Relaxed structures from a DFT study of β-Ga2O3 (C2/m) with Sn on 4.17% of the Ga sites (1.6×10²¹ cm⁻³); periodic array of neutral dopants, site beside 6 O, at the undoped r2SCAN lattice

They can include metastable forms, forms that only their symmetry keeps from distorting, and reference structures, such as a clean host or a free molecule. Many lattices were held, and may come from another functional.

A doped cell (23 Ga, 36 O and 1 Sn atoms), relaxed in r2SCAN on the undoped crystal's lattice:
60
Lattice="4.7396 4.5596 5.6432 -4.7396 4.5596 -5.6432 -7.5168 4.5596 5.6385" pbc="T T T"
Ga -4.001 4.518 -3.965
O -3.54 4.568 -2.188
Ga -6.84 7.599 -1.647
O -5.809 6.091 -1.389
Ga -3.923 6.056 -0.974
O -8.169 7.599 -0.35
O -2.027 3.04 -0.338
O -2.032 6.07 -0.325
O -10.221 9.122 0.334
O -4.102 4.552 0.363
O -4.097 7.599 0.384
Ga -8.347 6.075 1.037
Ga -8.347 9.123 1.037
Ga -2.236 1.509 1.058
Ga -2.236 4.57 1.058
Ga -2.208 7.599 1.069
O -0.33 1.438 1.374
O -0.33 4.642 1.374
O -6.443 6.074 1.374
O -0.298 7.599 1.394
O -6.443 9.124 1.374
Sn 0.775 3.04 1.692
Ga -5.436 4.565 1.665
Ga 0.739 6.121 1.679
Ga -5.45 7.599 1.65
O -2.536 3.04 2.211
O -2.588 6.081 2.219
O -8.722 7.599 2.196
O -2.588 9.117 2.219
O -8.732 10.66 2.189
O -4.933 4.541 3.423
O -4.93 7.599 3.398
O -4.933 10.657 3.423
O 1.2 6.072 3.455
O 1.267 3.04 3.585
Ga -2.067 6.075 3.974
Ga -8.225 7.599 3.965
Ga -2.067 9.123 3.974
Ga -8.24 10.637 3.973
O -7.216 6.078 4.25
O -7.216 9.121 4.25
O -1.069 4.548 4.254
O -1.072 7.599 4.264
O -7.232 12.159 4.252
Ga -5.284 6.067 4.529
Ga -5.284 9.132 4.529
Ga 0.833 7.599 4.593
Ga -5.324 12.159 4.595
Ga 0.817 4.584 4.67
O 2.708 4.569 5.319
O -3.402 6.065 5.276
O -3.402 9.134 5.276
O -5.399 7.599 5.869
O 0.637 6.087 6.006
O -5.481 10.636 5.977
Ga -3.542 7.599 6.648
O -1.675 7.599 7.016
Ga -0.697 6.074 7.308
O -3.992 9.098 7.832
Ga -3.5 9.121 9.617

A doped cell (23 Ga, 36 O and 1 Sn atoms), relaxed in r2SCAN on the undoped crystal's lattice:
60
Lattice="4.7396 4.5596 5.6432 -4.7396 4.5596 -5.6432 -7.5168 4.5596 5.6385" pbc="T T T"
Ga -4.035 4.554 -3.983
O -3.564 4.558 -2.211
Ga -6.837 7.597 -1.678
O -5.829 6.086 -1.386
Ga -3.922 6.084 -1.06
O -2.038 3.038 -0.352
O -2.046 6.084 -0.341
O -8.155 7.598 -0.347
O -4.085 4.564 0.328
O -4.101 7.599 0.336
O -10.22 9.12 0.34
Ga -2.217 1.517 1.038
Ga -2.217 4.558 1.038
Ga -8.327 6.127 1.043
Ga -2.221 7.597 1.046
Ga -8.327 9.071 1.042
O -0.318 1.503 1.375
O -0.318 4.574 1.374
O -6.42 6.075 1.392
O -0.306 7.598 1.363
O -6.421 9.124 1.39
Ga 0.636 3.039 1.674
Ga -5.357 4.593 1.671
Ga 0.704 6.084 1.661
Ga -5.413 7.6 1.662
O -2.586 3.037 2.196
O -2.603 6.077 2.196
O -8.713 7.599 2.212
O -2.603 9.118 2.196
O -8.72 10.564 2.249
O 1.197 3.04 3.42
O -4.919 4.556 3.445
O 1.174 6.08 3.433
O -4.941 7.6 3.446
O -4.919 10.642 3.446
Ga -2.072 6.069 3.944
Ga -2.073 9.128 3.944
Ga -8.232 7.599 3.981
Ga -8.22 10.626 4.03
O -7.217 12.158 4.215
O -1.09 4.551 4.255
O -7.22 6.087 4.268
O -1.105 7.598 4.276
O -7.22 9.111 4.266
Ga 0.817 4.555 4.583
Ga -5.33 6.063 4.564
Ga 0.817 7.599 4.583
Ga -5.331 9.136 4.568
Ga -5.312 12.159 4.593
O 2.694 4.553 5.302
O -3.414 6.05 5.276
O -3.413 9.148 5.277
O 0.654 6.074 5.971
O -5.535 7.6 5.987
O -5.481 10.637 5.984
Sn -3.581 7.599 6.702
O -1.59 7.599 7.051
Ga -0.617 6.046 7.315
O -3.978 9.193 7.893
Ga -3.48 9.131 9.674
